Relaxed structures: Pb7SnS4Se4

One point defect at a time was put into Pb7SnS4Se4: Se-on-S antisite (site 2 of 3); Se vacancy. The perfect cell has 32 atoms. Its lattice was held, and the atoms relaxed.

Pb7SnS4Se4 (P2/m), relaxed in r2SCAN (our DFT code):
{"group": "P2/m", "cell": {"a": 8.565, "b": 6.082, "c": 9.565, "beta": 116.6}, "sites": [["Pb", "1a", 0, 0, 0], ["Pb", "2m", 0.2486, 0, 0.4973], ["Pb", "2n", 0.1266, 0.5, 0.7507], ["Pb", "2n", 0.3759, 0.5, 0.2494], ["S", "1b", 0, 0.5, 0], ["S", "1e", 0.5, 0.5, 0], ["S", "2n", 0.2498, 0.5, 0.4997], ["Se", "2m", 0.1315, 0, 0.7533], ["Se", "2m", 0.3783, 0, 0.2469], ["Sn", "1d", 0.5, 0, 0]]}

Pb7SnS4Se4 (P2/m), relaxed in PBEsol (our DFT code):
{"group": "P2/m", "cell": {"a": 8.456, "b": 6.01, "c": 9.443, "beta": 116.6}, "sites": [["Pb", "1a", 0, 0, 0], ["Pb", "2m", 0.2478, 0, 0.4958], ["Pb", "2n", 0.1263, 0.5, 0.7505], ["Pb", "2n", 0.3758, 0.5, 0.2496], ["S", "1b", 0, 0.5, 0], ["S", "1e", 0.5, 0.5, 0], ["S", "2n", 0.2498, 0.5, 0.4995], ["Se", "2m", 0.1325, 0, 0.7534], ["Se", "2m", 0.3792, 0, 0.2468], ["Sn", "1d", 0.5, 0, 0]]}

Pb7SnS4Se4 (P2/m), relaxed in revTPSS (VASP):
{"group": "P2/m", "cell": {"a": 8.517, "b": 6.051, "c": 9.513, "beta": 116.59}, "sites": [["Pb", "1a", 0, 0, 0], ["Pb", "2m", 0.2477, 0, 0.4955], ["Pb", "2n", 0.1263, 0.5, 0.7505], ["Pb", "2n", 0.3759, 0.5, 0.2496], ["S", "1b", 0, 0.5, 0], ["S", "1e", 0.5, 0.5, 0], ["S", "2n", 0.2498, 0.5, 0.4995], ["Se", "2m", 0.1325, 0, 0.7534], ["Se", "2m", 0.3792, 0, 0.2468], ["Sn", "1d", 0.5, 0, 0]]}

Pb7SnS4Se4 (P2/m), relaxed in OFR2 (VASP):
{"group": "P2/m", "cell": {"a": 8.474, "b": 6.019, "c": 9.462, "beta": 116.6}, "sites": [["Pb", "1a", 0, 0, 0], ["Pb", "2m", 0.2483, 0, 0.4968], ["Pb", "2n", 0.1265, 0.5, 0.7506], ["Pb", "2n", 0.3757, 0.5, 0.2495], ["S", "1b", 0, 0.5, 0], ["S", "1e", 0.5, 0.5, 0], ["S", "2n", 0.2498, 0.5, 0.4997], ["Se", "2m", 0.1318, 0, 0.7533], ["Se", "2m", 0.3786, 0, 0.2469], ["Sn", "1d", 0.5, 0, 0]]}

Pb7SnS4Se4 (P2/m), relaxed in LDA (CP2K):
{"group": "P2/m", "cell": {"a": 8.328, "b": 5.919, "c": 9.303, "beta": 116.59}, "sites": [["Pb", "1a", 0, 0, 0], ["Pb", "2m", 0.2482, 0, 0.4966], ["Pb", "2n", 0.1256, 0.5, 0.7502], ["Pb", "2n", 0.3754, 0.5, 0.2499], ["S", "1b", 0, 0.5, 0], ["S", "1e", 0.5, 0.5, 0], ["S", "2n", 0.2498, 0.5, 0.4997], ["Se", "2m", 0.1309, 0, 0.7527], ["Se", "2m", 0.3783, 0, 0.2475], ["Sn", "1d", 0.5, 0, 0]]}

A neutral Se-on-S antisite (site 2 of 3) in Pb7SnS4Se4 (P2/m), 32-atom cell, relaxed in r2SCAN (our DFT code):
{"group": "C2/m", "cell": {"a": 17.131, "b": 12.165, "c": 9.565, "beta": 116.6}, "sites": [["Pb", "4e", 0.25, 0.25, 0], ["Pb", "4i", 0.0618, 0, 0.7495], ["Pb", "4i", 0.0643, 0.5, 0.7479], ["Pb", "4i", 0.187, 0, 0.2486], ["Pb", "4i", 0.1903, 0.5, 0.2542], ["Pb", "8j", 0.1254, 0.2504, 0.5016], ["S", "2a", 0, 0, 0], ["S", "4i", 0.123, 0, 0.4984], ["S", "4i", 0.1265, 0.5, 0.4991], ["S", "4i", 0.2497, 0.5, 0.9978], ["Se", "2b", 0, 0.5, 0], ["Se", "8j", 0.061, 0.25, 0.753], ["Se", "8j", 0.1845, 0.2499, 0.2469], ["Sn", "4g", 0, 0.2457, 0]]}

A neutral Se-on-S antisite (site 2 of 3) in Pb7SnS4Se4 (P2/m), 32-atom cell, relaxed in PBEsol (our DFT code):
{"group": "C2/m", "cell": {"a": 16.912, "b": 12.02, "c": 9.443, "beta": 116.6}, "sites": [["Pb", "4e", 0.25, 0.25, 0], ["Pb", "4i", 0.0624, 0, 0.7501], ["Pb", "4i", 0.0639, 0.5, 0.7466], ["Pb", "4i", 0.1871, 0, 0.2494], ["Pb", "4i", 0.1907, 0.5, 0.2538], ["Pb", "8j", 0.1259, 0.2502, 0.5033], ["S", "2a", 0, 0, 0], ["S", "4i", 0.1231, 0, 0.4982], ["S", "4i", 0.1262, 0.5, 0.4986], ["S", "4i", 0.2499, 0.5, 0.9982], ["Se", "2b", 0, 0.5, 0], ["Se", "8j", 0.0605, 0.25, 0.7532], ["Se", "8j", 0.1839, 0.2499, 0.2467], ["Sn", "4g", 0, 0.2457, 0]]}

A neutral Se-on-S antisite (site 2 of 3) in Pb7SnS4Se4 (P2/m), 32-atom cell, relaxed in revTPSS (VASP):
{"group": "C2/m", "cell": {"a": 17.035, "b": 12.102, "c": 9.513, "beta": 116.59}, "sites": [["Pb", "4e", 0.25, 0.25, 0], ["Pb", "4i", 0.0625, 0, 0.7504], ["Pb", "4i", 0.0637, 0.5, 0.7463], ["Pb", "4i", 0.187, 0, 0.2496], ["Pb", "4i", 0.1908, 0.5, 0.2536], ["Pb", "8j", 0.1259, 0.2502, 0.5035], ["S", "2a", 0, 0, 0], ["S", "4i", 0.1229, 0, 0.4981], ["S", "4i", 0.1263, 0.5, 0.4984], ["S", "4i", 0.2498, 0.5, 0.998], ["Se", "2b", 0, 0.5, 0], ["Se", "8j", 0.0605, 0.25, 0.7532], ["Se", "8j", 0.1839, 0.2499, 0.2467], ["Sn", "4g", 0, 0.2457, 0]]}

A neutral Se-on-S antisite (site 2 of 3) in Pb7SnS4Se4 (P2/m), 32-atom cell, relaxed in OFR2 (VASP):
{"group": "C2/m", "cell": {"a": 16.948, "b": 12.039, "c": 9.462, "beta": 116.6}, "sites": [["Pb", "4e", 0.25, 0.25, 0], ["Pb", "4i", 0.0623, 0, 0.7499], ["Pb", "4i", 0.064, 0.5, 0.7472], ["Pb", "4i", 0.1869, 0, 0.249], ["Pb", "4i", 0.1905, 0.5, 0.254], ["Pb", "8j", 0.1257, 0.2503, 0.5027], ["S", "2a", 0, 0, 0], ["S", "4i", 0.1229, 0, 0.4982], ["S", "4i", 0.1264, 0.5, 0.4989], ["S", "4i", 0.2498, 0.5, 0.998], ["Se", "2b", 0, 0.5, 0], ["Se", "8j", 0.0607, 0.25, 0.7531], ["Se", "8j", 0.1842, 0.2499, 0.2468], ["Sn", "4g", 0, 0.2459, 0]]}

A neutral Se-on-S antisite (site 2 of 3) in Pb7SnS4Se4 (P2/m), 32-atom cell, relaxed in LDA (CP2K):
{"group": "C2/m", "cell": {"a": 16.655, "b": 11.838, "c": 9.303, "beta": 116.59}, "sites": [["Pb", "4e", 0.25, 0.25, 0], ["Pb", "4i", 0.0625, 0, 0.7497], ["Pb", "4i", 0.064, 0.5, 0.7466], ["Pb", "4i", 0.1875, 0, 0.2497], ["Pb", "4i", 0.1908, 0.5, 0.2539], ["Pb", "8j", 0.1256, 0.2502, 0.5024], ["S", "2a", 0, 0, 0], ["S", "4i", 0.123, 0, 0.4981], ["S", "4i", 0.1261, 0.5, 0.4984], ["S", "4i", 0.2498, 0.5, 0.9982], ["Se", "2b", 0, 0.5, 0], ["Se", "8j", 0.061, 0.2499, 0.7525], ["Se", "8j", 0.1847, 0.2499, 0.2474], ["Sn", "4g", 0, 0.2457, 0]]}

A neutral Se vacancy in Pb7SnS4Se4 (P2/m), 32-atom cell, relaxed in r2SCAN (our DFT code):
31
Lattice="4.2827 -8.5527 0 8.5654 0 6.0824 -8.5654 0 6.0824" pbc="T T T"
Pb 2.091 -6.349 3.046
Pb 6.378 -6.333 2.964
S 4.329 -4.361 3.035
S 0.008 -4.342 3.05
Pb 2.136 -2.061 3.026
Pb -2.159 -2.046 3.024
S 0.046 -0.045 3.031
S 4.307 -0.069 3.055
Pb 4.295 -8.537 6.082
Pb -4.095 -8.401 6.082
Se 10.637 -6.484 6.082
Se 2.028 -6.428 6.082
Se 6.438 -6.447 6.082
Pb -4.144 -4.488 6.082
Pb -0.044 -4.292 6.082
Pb 4.327 -4.28 6.082
Pb 8.594 -4.243 6.082
Se 2.056 -2.184 6.082
Se -6.39 -2.127 6.082
Se 6.403 -2.083 6.082
Se -2.342 -2.049 6.082
Sn -4.305 -0.027 6.082
Sn 4.32 -0.013 6.082
Pb 2.091 -6.349 9.119
S 4.329 -4.361 9.13
S 0.008 -4.342 9.115
Pb 2.136 -2.061 9.139
Pb -2.159 -2.046 9.141
S 4.307 -0.069 9.109
S 0.046 -0.045 9.133
Pb 6.378 -6.333 9.2

A neutral Se vacancy in Pb7SnS4Se4 (P2/m), 32-atom cell, relaxed in PBEsol (our DFT code):
31
Lattice="4.2279 -8.4439 0 8.4558 0 6.0099 -8.4558 0 6.0099" pbc="T T T"
Pb 6.337 -6.332 2.939
S 4.245 -8.437 2.995
Pb 2.099 -6.336 3.004
S -0.015 -4.224 3.015
S 4.249 -4.244 3.001
Pb -2.121 -2.09 2.995
Pb 2.123 -2.118 2.998
S 4.215 -0.004 3.014
Sn -0.057 -8.404 6.01
Pb 4.205 -8.427 6.01
Pb -4.052 -8.345 6.01
Se 6.368 -6.358 6.01
Se 10.532 -6.406 6.01
Se 2.02 -6.307 6.01
Pb -4.113 -4.401 6.01
Pb -0.096 -4.228 6.01
Pb 4.262 -4.217 6.01
Pb 8.484 -4.199 6.01
Se -6.234 -2.15 6.01
Se 2.039 -2.138 6.01
Se -2.297 -1.998 6.01
Se 6.386 -2.014 6.01
Sn 4.231 -0.023 6.01
S 4.245 -8.437 9.024
Pb 2.099 -6.336 9.015
S -0.015 -4.224 9.005
S 4.249 -4.244 9.019
Pb -2.121 -2.09 9.025
Pb 2.123 -2.118 9.022
S 4.215 -0.004 9.006
Pb 6.337 -6.332 9.081

A neutral Se vacancy in Pb7SnS4Se4 (P2/m), 32-atom cell, relaxed in revTPSS (VASP):
31
Lattice="4.2587 -8.5064 0 8.5173 0 6.0508 -8.5173 0 6.0508" pbc="T T T"
Pb 6.393 -6.379 2.936
S 4.279 -8.499 3.016
Pb 2.122 -6.384 3.024
S -0.017 -4.258 3.036
S 4.284 -4.276 3.019
Pb -2.13 -2.104 3.017
Pb 2.147 -2.136 3.018
S 4.244 -0.004 3.033
Pb 4.237 -8.486 6.051
Pb -4.082 -8.404 6.051
Sn -0.084 -8.448 6.051
Se 2.028 -6.36 6.051
Se 6.417 -6.404 6.051
Se 10.613 -6.442 6.051
Pb -4.123 -4.442 6.051
Pb -0.125 -4.273 6.051
Pb 4.291 -4.252 6.051
Pb 8.543 -4.232 6.051
Se -6.29 -2.145 6.051
Se 2.064 -2.146 6.051
Se -2.319 -2.016 6.051
Se 6.412 -2.045 6.051
Sn 4.249 -0.025 6.051
S 4.279 -8.499 9.086
Pb 2.122 -6.384 9.077
S -0.017 -4.258 9.065
S 4.284 -4.276 9.082
Pb -2.13 -2.104 9.084
Pb 2.147 -2.136 9.084
S 4.244 -0.004 9.069
Pb 6.393 -6.379 9.165

A neutral Se vacancy in Pb7SnS4Se4 (P2/m), 32-atom cell, relaxed in OFR2 (VASP):
31
Lattice="4.2369 -8.4609 0 8.4738 0 6.0194 -8.4738 0 6.0194" pbc="T T T"
Pb 6.345 -6.316 2.934
Pb 2.098 -6.327 3.01
S -0.011 -4.254 3.02
S 4.265 -4.272 3.004
Pb -2.125 -2.07 2.999
Pb 2.129 -2.095 3
S 0.023 -0.011 3.001
S 4.232 -0.024 3.019
Pb -4.07 -8.35 6.019
Sn -0.059 -8.44 6.019
Pb 4.227 -8.445 6.019
Se 6.379 -6.373 6.019
Se 10.546 -6.404 6.019
Se 2.017 -6.34 6.019
Pb -4.1 -4.424 6.019
Pb -0.084 -4.243 6.019
Pb 4.271 -4.232 6.019
Pb 8.501 -4.205 6.019
Se -6.279 -2.125 6.019
Se 2.057 -2.139 6.019
Se -2.302 -2.019 6.019
Se 6.364 -2.041 6.019
Sn 4.243 -0.02 6.019
Pb 2.098 -6.327 9.029
S -0.011 -4.254 9.019
S 4.265 -4.272 9.035
Pb -2.125 -2.07 9.04
Pb 2.129 -2.095 9.039
S 0.023 -0.011 9.037
S 4.232 -0.024 9.02
Pb 6.345 -6.316 9.105

A neutral Se vacancy in Pb7SnS4Se4 (P2/m), 32-atom cell, relaxed in LDA (CP2K):
31
Lattice="4.1638 -8.3187 0 8.3276 0 5.9188 -8.3276 0 5.9188" pbc="T T T"
S 4.177 -8.308 2.95
Pb 6.233 -6.243 2.897
Pb 2.07 -6.243 2.96
S -0.011 -4.16 2.965
S 4.176 -4.174 2.96
Pb -2.087 -2.061 2.951
Pb 2.08 -2.097 2.954
S 4.156 -0.003 2.973
Sn -0.079 -8.253 5.919
Pb 4.132 -8.307 5.919
Pb -3.95 -8.213 5.919
Se 6.256 -6.261 5.919
Se 10.38 -6.328 5.919
Se 1.996 -6.182 5.919
Pb -4.04 -4.335 5.919
Pb -0.104 -4.174 5.919
Pb 4.204 -4.148 5.919
Pb 8.363 -4.148 5.919
Se -6.118 -2.168 5.919
Se 1.955 -2.134 5.919
Se 6.34 -1.964 5.919
Se -2.288 -1.933 5.919
Sn 4.183 -0.024 5.919
S 4.177 -8.308 8.888
Pb 2.07 -6.243 8.878
Pb 6.233 -6.243 8.941
S -0.011 -4.16 8.873
S 4.176 -4.174 8.877
Pb -2.087 -2.061 8.887
Pb 2.08 -2.097 8.884
S 4.156 -0.003 8.865
